Relaxed structures: La6Bi2AsTe3

In La6Bi2AsTe3, one Bi atom in 6 was replaced by Ge or Pb. All runs used one cell of 36 atoms, in which the atoms and the lattice relaxed.

La6Bi2AsTe3 (P-1), relaxed in HISS:
{"group": "P-1", "cell": {"a": 4.563, "b": 9.205, "c": 10.261, "alpha": 76.93, "beta": 77.18, "gamma": 89.97}, "sites": [["As", "1a", 0, 0, 0], ["Bi", "2i", 0.3337, 0.6662, 0.3329], ["La", "2i", 0.1557, 0.0793, 0.6882], ["La", "2i", 0.166, 0.582, 0.6678], ["La", "2i", 0.4991, 0.226, 0.0012], ["Te", "1c", 0, 0.5, 0], ["Te", "2i", 0.3303, 0.1645, 0.3397]]}

La6Bi2AsTe3 (P-1), relaxed in HSE06:
{"group": "P-1", "cell": {"a": 4.558, "b": 9.196, "c": 10.25, "alpha": 76.96, "beta": 77.18, "gamma": 89.97}, "sites": [["As", "1a", 0, 0, 0], ["Bi", "2i", 0.3338, 0.6661, 0.3328], ["La", "2i", 0.1558, 0.079, 0.688], ["La", "2i", 0.1659, 0.5825, 0.668], ["La", "2i", 0.4989, 0.2262, 0.0016], ["Te", "1c", 0, 0.5, 0], ["Te", "2i", 0.3302, 0.1643, 0.34]]}

Ge substituting for Bi in La6Bi2AsTe3 (P-1), 1 in 6, relaxed in r2SCAN:
36
Lattice="2.1242 -4.5742 -8.9538 10.0116 6.8655 -0.0235 10.0077 -6.8599 -0.023" pbc="T T T"
La 15.11 -6.857 -8.275
La 15.115 -2.292 -8.277
La 5.108 -4.57 -8.248
Te 18.397 -2.286 -7.51
Te 8.394 -0.035 -7.529
Te 8.379 -4.528 -7.443
La 11.623 -9.135 -6.941
La 11.625 -4.573 -6.95
La 11.63 -0.009 -6.946
Bi 14.747 -4.573 -6.005
Bi 4.734 -2.284 -5.978
Bi 14.761 0.003 -5.999
La 7.943 -6.855 -5.228
La 17.905 -4.704 -5.144
La 7.894 -2.159 -5.102
Te 11.135 -6.857 -4.488
Te 11.077 -2.29 -4.511
Te 11.078 2.293 -4.52
La 14.233 -2.289 -3.768
La 14.232 2.298 -3.765
La 4.409 0.001 -3.69
Bi 7.386 -4.573 -2.986
Bi 17.405 -2.282 -3.029
Ge 7.411 0.002 -2.983
La 10.504 -4.566 -2.075
La 10.375 0.005 -2.125
La 10.509 4.572 -2.078
Te 13.744 -4.57 -1.506
Te 3.738 -2.287 -1.476
Te 13.7 0.001 -1.525
La 7.028 -2.162 -0.809
La 7.035 2.175 -0.83
La 17.018 0.002 -0.75
As 20.01 0.006 -0.051
As 10.003 -2.286 -0.028
As 10.009 2.291 -0.032

Ge substituting for Bi in La6Bi2AsTe3 (P-1), 1 in 6, relaxed in PBEsol:
36
Lattice="2.0732 -4.5062 -8.8082 9.8432 6.7636 -0.0062 9.8394 -6.758 -0.0056" pbc="T T T"
La 14.854 -6.756 -8.126
La 5.021 -4.501 -8.116
La 14.858 -2.257 -8.127
Te 18.062 -2.254 -7.361
Te 8.23 -0.04 -7.403
Te 8.213 -4.452 -7.311
La 11.398 -9.002 -6.8
La 11.402 -4.504 -6.802
La 11.407 -0.008 -6.802
Bi 14.486 -4.506 -5.883
Bi 4.641 -2.25 -5.874
Bi 14.504 0.003 -5.876
La 7.814 -6.75 -5.141
La 17.605 -4.629 -5.057
La 7.759 -2.134 -5.026
Te 10.95 -6.755 -4.396
Te 10.883 -2.256 -4.42
Te 10.884 2.259 -4.43
La 13.979 -2.255 -3.672
La 13.977 2.264 -3.669
La 4.312 0.001 -3.615
Bi 17.112 -2.25 -2.958
Bi 7.259 -4.502 -2.925
Ge 7.285 0.002 -2.922
La 10.222 0.005 -2.084
La 10.342 -4.499 -2.036
La 10.349 4.506 -2.041
Te 13.522 -4.502 -1.456
Te 13.474 0.001 -1.476
Te 3.683 -2.253 -1.443
La 6.892 -2.138 -0.765
La 6.901 2.154 -0.794
La 16.713 -0.001 -0.704
As 9.832 -2.25 -0.011
As 19.672 0.005 -0.018
As 9.839 2.256 -0.016

Ge substituting for Bi in La6Bi2AsTe3 (P-1), 1 in 6, relaxed in HSE06:
36
Lattice="2.1154 -4.5501 -8.915 9.9676 6.8305 -0.0247 9.9624 -6.823 -0.0243" pbc="T T T"
La 15.038 -6.819 -8.241
La 5.08 -4.546 -8.214
La 15.042 -2.281 -8.244
Te 18.311 -2.272 -7.479
Te 8.353 -0.033 -7.497
Te 8.338 -4.502 -7.411
La 11.57 -9.086 -6.916
La 11.573 -4.548 -6.926
La 11.58 -0.009 -6.92
Bi 14.682 -4.548 -5.978
Bi 4.715 -2.272 -5.952
Bi 14.698 0.004 -5.973
La 7.911 -6.818 -5.204
La 17.828 -4.677 -5.121
La 7.862 -2.148 -5.079
Te 11.088 -6.82 -4.47
Te 11.03 -2.278 -4.495
Te 11.031 2.283 -4.505
La 14.169 -2.276 -3.754
La 14.169 2.288 -3.751
La 4.391 0.002 -3.673
Bi 7.35 -4.548 -2.975
Bi 17.325 -2.268 -3.02
Ge 7.378 0.004 -2.971
La 10.455 -4.541 -2.067
La 10.334 0.007 -2.116
La 10.461 4.548 -2.07
Te 13.685 -4.544 -1.5
Te 3.722 -2.275 -1.469
Te 13.644 0.002 -1.52
La 6.999 -2.151 -0.803
La 7.005 2.168 -0.823
La 16.947 0.003 -0.747
As 19.921 0.008 -0.054
As 9.957 -2.273 -0.031
As 9.964 2.28 -0.035

Pb substituting for Bi in La6Bi2AsTe3 (P-1), 1 in 6, relaxed in r2SCAN:
36
Lattice="2.1162 -4.5891 -8.9859 10.0368 6.8862 -0.008 10.0326 -6.8802 -0.0094" pbc="T T T"
As 12.151 -6.884 -8.992
As 12.153 -2.288 -8.992
La 15.136 -6.881 -8.283
La 5.099 -4.589 -8.277
La 15.137 -2.291 -8.284
Te 8.398 -4.578 -7.498
Te 18.435 -2.291 -7.516
Te 8.403 -0.003 -7.52
La 11.651 -9.178 -6.951
La 11.652 -4.587 -6.953
La 11.655 0.003 -6.95
Bi 14.774 -4.583 -6.007
Bi 4.739 -2.296 -5.997
Bi 14.782 0.003 -6.001
La 7.933 -6.88 -5.239
La 17.959 -4.614 -5.222
La 7.925 -2.263 -5.211
Te 11.105 -6.88 -4.502
Te 11.099 -2.298 -4.508
Te 11.1 2.302 -4.507
La 14.26 -2.293 -3.763
La 14.262 2.3 -3.762
La 4.268 0.001 -3.738
Bi 7.405 -4.592 -2.999
Bi 17.442 -2.283 -3.011
Pb 7.413 0.002 -2.994
La 10.528 -4.587 -2.056
La 10.506 0.005 -2.076
La 10.531 4.595 -2.055
Te 13.776 -4.582 -1.491
Te 3.744 -2.297 -1.482
Te 13.775 0.003 -1.496
La 7.042 -2.269 -0.739
La 17.084 0.005 -0.728
La 7.044 2.276 -0.741
As 10.031 -6.88 -0.011

Pb substituting for Bi in La6Bi2AsTe3 (P-1), 1 in 6, relaxed in PBEsol:
36
Lattice="2.0657 -4.5206 -8.8404 9.8674 6.7839 0.0085 9.8628 -6.7772 0.007" pbc="T T T"
As 11.931 -6.781 -8.831
As 11.932 -2.253 -8.831
La 14.882 -6.779 -8.136
La 5.015 -4.52 -8.145
La 14.883 -2.257 -8.136
Te 8.231 -4.509 -7.372
Te 18.099 -2.256 -7.371
Te 8.236 -0.002 -7.389
La 11.424 -9.041 -6.808
La 11.426 -4.517 -6.811
La 11.428 0.002 -6.806
Bi 14.511 -4.516 -5.885
Bi 4.647 -2.261 -5.893
Bi 14.518 0.004 -5.88
La 7.797 -6.775 -5.156
La 17.655 -4.537 -5.131
La 7.791 -2.237 -5.136
Te 10.91 -6.776 -4.414
Te 10.903 -2.262 -4.417
Te 10.904 2.267 -4.416
La 14.004 -2.259 -3.666
La 4.171 0 -3.663
La 14.006 2.267 -3.665
Bi 7.278 -4.521 -2.941
Bi 17.147 -2.249 -2.938
Pb 7.286 0.002 -2.937
La 10.366 -4.517 -2.021
La 10.352 0.005 -2.034
La 10.37 4.525 -2.02
Te 13.555 -4.515 -1.442
Te 3.691 -2.262 -1.449
Te 13.553 0.003 -1.446
La 6.907 -2.242 -0.702
La 16.778 0.005 -0.682
La 6.91 2.251 -0.705
As 9.861 -6.778 0.005

Pb substituting for Bi in La6Bi2AsTe3 (P-1), 1 in 6, relaxed in HISS:
36
Lattice="2.1114 -4.5686 -8.9551 10.0042 6.857 -0.011 9.9984 -6.8487 -0.0124" pbc="T T T"
As 12.112 -6.851 -8.965
As 12.114 -2.278 -8.965
La 15.079 -6.85 -8.257
La 15.08 -2.28 -8.258
La 5.074 -4.569 -8.249
Te 8.371 -4.557 -7.474
Te 18.375 -2.278 -7.495
Te 8.375 -0.001 -7.496
La 11.618 -9.138 -6.935
La 11.621 -4.565 -6.937
La 11.623 0.005 -6.935
Bi 14.729 -4.562 -5.99
Bi 4.728 -2.286 -5.977
Bi 14.737 0.005 -5.984
La 7.907 -6.848 -5.217
La 17.899 -4.593 -5.202
La 7.901 -2.251 -5.189
Te 11.069 -6.848 -4.491
Te 11.065 -2.287 -4.496
Te 11.066 2.294 -4.495
La 14.215 -2.281 -3.759
La 14.218 2.292 -3.758
La 4.259 0.001 -3.73
Bi 7.377 -4.57 -2.992
Bi 17.382 -2.271 -3.006
Pb 7.387 0.003 -2.986
La 10.467 0.007 -2.07
La 10.487 -4.567 -2.047
La 10.492 4.577 -2.046
Te 13.731 -4.56 -1.491
Te 3.731 -2.288 -1.478
Te 13.731 0.004 -1.495
La 7.025 -2.257 -0.741
La 17.037 0.008 -0.731
La 7.027 2.267 -0.742
As 9.996 -6.849 -0.014

Pb substituting for Bi in La6Bi2AsTe3 (P-1), 1 in 6, relaxed in HSE06:
36
Lattice="2.1062 -4.5641 -8.947 9.9922 6.8504 -0.0081 9.9862 -6.8417 -0.0097" pbc="T T T"
As 12.094 -6.844 -8.954
As 12.097 -2.275 -8.955
La 15.061 -6.844 -8.249
La 5.068 -4.565 -8.243
La 15.062 -2.277 -8.25
Te 8.355 -4.552 -7.467
Te 18.347 -2.276 -7.484
Te 8.36 0 -7.487
La 11.597 -9.129 -6.924
La 11.6 -4.56 -6.926
La 11.602 0.005 -6.924
Bi 14.708 -4.558 -5.979
Bi 4.72 -2.283 -5.97
Bi 14.717 0.005 -5.974
La 7.898 -6.841 -5.214
La 17.879 -4.586 -5.199
La 7.893 -2.25 -5.189
Te 11.054 -6.841 -4.485
Te 11.05 -2.285 -4.489
Te 11.051 2.292 -4.488
La 14.193 -2.278 -3.748
La 4.247 0.001 -3.722
La 14.196 2.29 -3.746
Bi 7.368 -4.565 -2.988
Bi 17.361 -2.268 -3
Pb 7.379 0.003 -2.982
La 10.461 0.007 -2.067
La 10.479 -4.563 -2.044
La 10.484 4.573 -2.044
Te 13.717 -4.556 -1.484
Te 3.73 -2.286 -1.475
Te 13.717 0.004 -1.489
La 7.013 -2.257 -0.734
La 17.013 0.008 -0.723
La 7.016 2.268 -0.735
As 9.984 -6.842 -0.011
